Relaxed structures: GeSi6C3

Hydrostatic pressure was applied to GeSi6C3. The atoms and the lattice relaxed at each pressure.

GeSi6C3 (R3m), unstable to distortion according to a learned potential, relaxed in rev-vdW-DF2 (VASP):
{"group": "R3m", "cell": {"a": 3.122, "c": 50.833}, "sites": [["C", "3a", 0, 0, 0.316], ["C", "3a", 0, 0, 0.4866], ["C", "3a", 0, 0, 0.6986], ["Ge", "3a", 0, 0, 0.5295], ["Si", "3a", 0, 0, 0.0957], ["Si", "3a", 0, 0, 0.144], ["Si", "3a", 0, 0, 0.3526], ["Si", "3a", 0, 0, 0.7354], ["Si", "3a", 0, 0, 0.922], ["Si", "3a", 0, 0, 0.9695]]}

GeSi6C3 (R3m), at 1.5 GPa, relaxed in r2SCAN+rVV10 (VASP) (doubtful: the cell's symmetry or starting geometry may have kept it from a lower structure):
{"group": "R3m", "cell": {"a": 3.05, "c": 51.007}, "sites": [["C", "3a", 0, 0, 0.3026], ["C", "3a", 0, 0, 0.5115], ["C", "3a", 0, 0, 0.685], ["Ge", "3a", 0, 0, 0.4694], ["Si", "3a", 0, 0, 0.0314], ["Si", "3a", 0, 0, 0.0783], ["Si", "3a", 0, 0, 0.2662], ["Si", "3a", 0, 0, 0.6487], ["Si", "3a", 0, 0, 0.8543], ["Si", "3a", 0, 0, 0.9027]]}

GeSi6C3 (R3m), at 1.5 GPa, relaxed in rev-vdW-DF2 (VASP):
{"group": "R3m", "cell": {"a": 3.066, "c": 51.146}, "sites": [["C", "3a", 0, 0, 0.3028], ["C", "3a", 0, 0, 0.5112], ["C", "3a", 0, 0, 0.6853], ["Ge", "3a", 0, 0, 0.4686], ["Si", "3a", 0, 0, 0.0317], ["Si", "3a", 0, 0, 0.0788], ["Si", "3a", 0, 0, 0.2663], ["Si", "3a", 0, 0, 0.6489], ["Si", "3a", 0, 0, 0.8539], ["Si", "3a", 0, 0, 0.9025]]}

GeSi6C3 (R3m), at 3 GPa, relaxed in r2SCAN+rVV10 (VASP) (doubtful: the cell's symmetry or starting geometry may have kept it from a lower structure):
{"group": "R3m", "cell": {"a": 3.037, "c": 50.703}, "sites": [["C", "3a", 0, 0, 0.3028], ["C", "3a", 0, 0, 0.5109], ["C", "3a", 0, 0, 0.6853], ["Ge", "3a", 0, 0, 0.4687], ["Si", "3a", 0, 0, 0.0319], ["Si", "3a", 0, 0, 0.0789], ["Si", "3a", 0, 0, 0.2662], ["Si", "3a", 0, 0, 0.6489], ["Si", "3a", 0, 0, 0.854], ["Si", "3a", 0, 0, 0.9024]]}

GeSi6C3 (R3m), at 3 GPa, relaxed in rev-vdW-DF2 (VASP):
{"group": "R3m", "cell": {"a": 3.053, "c": 50.838}, "sites": [["C", "3a", 0, 0, 0.3144], ["C", "3a", 0, 0, 0.4892], ["C", "3a", 0, 0, 0.6971], ["Ge", "3a", 0, 0, 0.5319], ["Si", "3a", 0, 0, 0.0977], ["Si", "3a", 0, 0, 0.1464], ["Si", "3a", 0, 0, 0.3509], ["Si", "3a", 0, 0, 0.7337], ["Si", "3a", 0, 0, 0.9207], ["Si", "3a", 0, 0, 0.9679]]}

GeSi6C3 (R3m), at 4.5 GPa, relaxed in r2SCAN+rVV10 (VASP):
{"group": "R3m", "cell": {"a": 3.037, "c": 48.961}, "sites": [["C", "3a", 0, 0, 0.304], ["C", "3a", 0, 0, 0.5083], ["C", "3a", 0, 0, 0.6882], ["Ge", "3a", 0, 0, 0.4627], ["Si", "3a", 0, 0, 0.0348], ["Si", "3a", 0, 0, 0.0833], ["Si", "3a", 0, 0, 0.2661], ["Si", "3a", 0, 0, 0.6503], ["Si", "3a", 0, 0, 0.851], ["Si", "3a", 0, 0, 0.9012]]}

GeSi6C3 (R3m), at 4.5 GPa, relaxed in rev-vdW-DF2 (VASP):
{"group": "R3m", "cell": {"a": 3.054, "c": 49.425}, "sites": [["C", "3a", 0, 0, 0.3121], ["C", "3a", 0, 0, 0.4911], ["C", "3a", 0, 0, 0.6961], ["Ge", "3a", 0, 0, 0.537], ["Si", "3a", 0, 0, 0.0985], ["Si", "3a", 0, 0, 0.1489], ["Si", "3a", 0, 0, 0.3498], ["Si", "3a", 0, 0, 0.7338], ["Si", "3a", 0, 0, 0.9172], ["Si", "3a", 0, 0, 0.9655]]}
